Computed properties of Ta3Hf3Ti2Si8 (Pmm2)

Ta3Hf3Ti2Si8 was modelled from Ta3Ti5Si8 (Pmm2; itself made from TiSi by substitution) by replacing 60% of the Ti by Hf in an ordered pattern.

How was it computed?
The DFT code relaxed the cell in PBE, with the DFT code's soft PAW datasets, plane waves to 420 eV, Gaussian smearing of 0.1 eV. That geometry also served for r2SCAN. A copy was also relaxed with the machine-learned potential PET-OMat-S.

Computing times, on virtual CPUs of a shared Intel Xeon (Granite Rapids) server
Method | k-points | One run
PBE | 8×4×3 | 4.2 min on 1 CPU
r2SCAN | 8×4×3 | 5.7 min on 2 CPUs
PET-OMat-S | n/a | under 1 s on 1 CPU
One run is the wall time to compute the 16-atom cell from scratch, at fixed geometry with those k-points, plus any analysis of its bands, orbitals and charges, which differs between methods.

A machine-learned potential finds that this structure, once disturbed, distorts and gains at least 270 meV per atom. The density of states is a broadened average over interpolated bands, and can be 20% or more from the value at the Fermi level itself.

Where are the atoms?
The crystal is orthorhombic (Pmm2). Its primitive cell in extended XYZ format, in Å:
16
Lattice="3.6702 0 0 0 0 -7.4926 0 9.5676 0" pbc="T T T"
Si 0 2.664 -5.619
Si 0 2.664 -1.874
Si 1.835 0.414 -1.834
Si 1.835 0.414 -5.659
Si 0 7.089 -5.565
Si 0 7.089 -1.928
Si 1.835 5.214 -1.803
Si 1.835 5.214 -5.69
Hf 0 9.553 -3.746
Hf 0 4.823 -3.746
Hf 1.835 7.641 0
Ti 1.835 7.227 -3.746
Ti 0 5.08 0
Ta 1.835 2.407 -3.746
Ta 1.835 2.815 0
Ta 0 0.552 0

What does the calculation predict?
Method | Formation energy (eV/atom) | Volume per atom (Å³) | Density of states within 0.4 eV of E_F (states/eV per atom)
PBE | −0.375 | 16.44 | 0.52
PET-OMat-S | −0.388 | 16.36 | n/a
r2SCAN | n/a | n/a | 0.47

It has no band gap in PBE, and the states at the Fermi level are mainly Ta d, Ti d and Hf d.

What is known of its stability?
At 0 K, PET-OMat-S finds it unstable, with imaginary vibration at the zone centre (down to 72i cm⁻¹).